Relaxed structures: Cs2SeF2Cl4

In Cs2SeF2Cl4, one Se atom in 4 was replaced by Al, Sb or Bi. All runs used one cell of 36 atoms, in which the atoms and the lattice relaxed.

Cs2SeF2Cl4 (I4/mmm), relaxed in PBEsol:
{"group": "I4/mmm", "cell": {"a": 7.066, "c": 10.154}, "sites": [["Cl", "8h", 0.2424, 0.2424, 0], ["Cs", "4d", 0, 0.5, 0.25], ["F", "4e", 0, 0, 0.1891], ["Se", "2a", 0, 0, 0]]}

Al substituting for Se in Cs2SeF2Cl4 (I4/mmm), 1 in 4, spin-polarized, relaxed in r2SCAN:
{"group": "I4/mmm", "cell": {"a": 9.927, "c": 20.808}, "sites": [["Al", "2a", 0, 0, 0], ["Cl", "8i", 0, 0.2411, 0], ["Cl", "8j", 0, 0.2414, 0.5], ["Cl", "16n", 0, 0.2566, 0.2519], ["Cs", "16m", 0.2399, 0.2399, 0.1219], ["F", "4e", 0, 0, 0.0838], ["F", "4e", 0, 0, 0.4091], ["F", "8g", 0, 0.5, 0.1585], ["Se", "2b", 0, 0, 0.5], ["Se", "4d", 0, 0.5, 0.25]]}

Al substituting for Se in Cs2SeF2Cl4 (I4/mmm), 1 in 4, spin-polarized, relaxed in PBEsol:
{"group": "I4/mmm", "cell": {"a": 9.809, "c": 20.585}, "sites": [["Al", "2a", 0, 0, 0], ["Cl", "8i", 0, 0.2423, 0], ["Cl", "8j", 0, 0.2444, 0.5], ["Cl", "16n", 0, 0.2553, 0.2516], ["Cs", "16m", 0.2408, 0.2408, 0.1215], ["F", "4e", 0, 0, 0.0852], ["F", "4e", 0, 0, 0.4074], ["F", "8g", 0, 0.5, 0.1573], ["Se", "2b", 0, 0, 0.5], ["Se", "4d", 0, 0.5, 0.25]]}

Al substituting for Se in Cs2SeF2Cl4 (I4/mmm), 1 in 4, spin-polarized, relaxed in HSE06:
{"group": "I4/mmm", "cell": {"a": 10.282, "c": 20.661}, "sites": [["Al", "2a", 0, 0, 0], ["Cl", "8i", 0, 0.2341, 0], ["Cl", "8j", 0, 0.2249, 0.5], ["Cl", "16n", 0, 0.2645, 0.2533], ["Cs", "16m", 0.2303, 0.2303, 0.1246], ["F", "4e", 0, 0, 0.0842], ["F", "4e", 0, 0, 0.4117], ["F", "8g", 0, 0.5, 0.158], ["Se", "2b", 0, 0, 0.5], ["Se", "4d", 0, 0.5, 0.25]]}

Sb substituting for Se in Cs2SeF2Cl4 (I4/mmm), 1 in 4, spin-polarized, relaxed in r2SCAN:
{"group": "I4/mmm", "cell": {"a": 10.115, "c": 20.639}, "sites": [["Cl", "8i", 0, 0.2501, 0], ["Cl", "8j", 0, 0.2407, 0.5], ["Cl", "16n", 0, 0.259, 0.2498], ["Cs", "16m", 0.2487, 0.2487, 0.3744], ["F", "4e", 0, 0, 0.0984], ["F", "4e", 0, 0, 0.4071], ["F", "8g", 0, 0.5, 0.1572], ["Sb", "2a", 0, 0, 0], ["Se", "2b", 0, 0, 0.5], ["Se", "4d", 0, 0.5, 0.25]]}

Sb substituting for Se in Cs2SeF2Cl4 (I4/mmm), 1 in 4, spin-polarized, relaxed in PBEsol:
{"group": "I4/mmm", "cell": {"a": 10.029, "c": 20.348}, "sites": [["Cl", "8i", 0, 0.2516, 0], ["Cl", "8j", 0, 0.2413, 0.5], ["Cl", "16n", 0, 0.2584, 0.2498], ["Cs", "16m", 0.2487, 0.2487, 0.3743], ["F", "4e", 0, 0, 0.1002], ["F", "4e", 0, 0, 0.4056], ["F", "8g", 0, 0.5, 0.1557], ["Sb", "2a", 0, 0, 0], ["Se", "2b", 0, 0, 0.5], ["Se", "4d", 0, 0.5, 0.25]]}

Sb substituting for Se in Cs2SeF2Cl4 (I4/mmm), 1 in 4, spin-polarized, relaxed in HSE06:
{"group": "I4/mmm", "cell": {"a": 10.34, "c": 20.751}, "sites": [["Cl", "8i", 0, 0.2439, 0], ["Cl", "8j", 0, 0.2341, 0.5], ["Cl", "16n", 0, 0.2657, 0.2499], ["Cs", "16m", 0.2486, 0.2486, 0.3743], ["F", "4e", 0, 0, 0.0974], ["F", "4e", 0, 0, 0.4084], ["F", "8g", 0, 0.5, 0.1585], ["Sb", "2a", 0, 0, 0], ["Se", "2b", 0, 0, 0.5], ["Se", "4d", 0, 0.5, 0.25]]}

Bi substituting for Se in Cs2SeF2Cl4 (I4/mmm), 1 in 4, spin-polarized, relaxed in r2SCAN:
{"group": "I4/mmm", "cell": {"a": 10.117, "c": 20.7}, "sites": [["Bi", "2a", 0, 0, 0], ["Cl", "8i", 0, 0.2578, 0], ["Cl", "8j", 0, 0.2402, 0.5], ["Cl", "16n", 0, 0.2591, 0.2498], ["Cs", "16m", 0.249, 0.249, 0.3739], ["F", "4e", 0, 0, 0.1035], ["F", "4e", 0, 0, 0.4074], ["F", "8g", 0, 0.5, 0.1575], ["Se", "2b", 0, 0, 0.5], ["Se", "4d", 0, 0.5, 0.25]]}

Bi substituting for Se in Cs2SeF2Cl4 (I4/mmm), 1 in 4, spin-polarized, relaxed in PBEsol:
{"group": "I4/mmm", "cell": {"a": 10.021, "c": 20.428}, "sites": [["Bi", "2a", 0, 0, 0], ["Cl", "8i", 0, 0.2597, 0], ["Cl", "8j", 0, 0.2411, 0.5], ["Cl", "16n", 0, 0.2583, 0.25], ["Cs", "16m", 0.2492, 0.2492, 0.3738], ["F", "4e", 0, 0, 0.1051], ["F", "4e", 0, 0, 0.406], ["F", "8g", 0, 0.5, 0.156], ["Se", "2b", 0, 0, 0.5], ["Se", "4d", 0, 0.5, 0.25]]}

Bi substituting for Se in Cs2SeF2Cl4 (I4/mmm), 1 in 4, spin-polarized, relaxed in HSE06:
{"group": "I4/mmm", "cell": {"a": 10.34, "c": 20.847}, "sites": [["Bi", "2a", 0, 0, 0], ["Cl", "8i", 0, 0.251, 0], ["Cl", "8j", 0, 0.2339, 0.5], ["Cl", "16n", 0, 0.2658, 0.2499], ["Cs", "16m", 0.2484, 0.2484, 0.3737], ["F", "4e", 0, 0, 0.102], ["F", "4e", 0, 0, 0.4088], ["F", "8g", 0, 0.5, 0.1589], ["Se", "2b", 0, 0, 0.5], ["Se", "4d", 0, 0.5, 0.25]]}
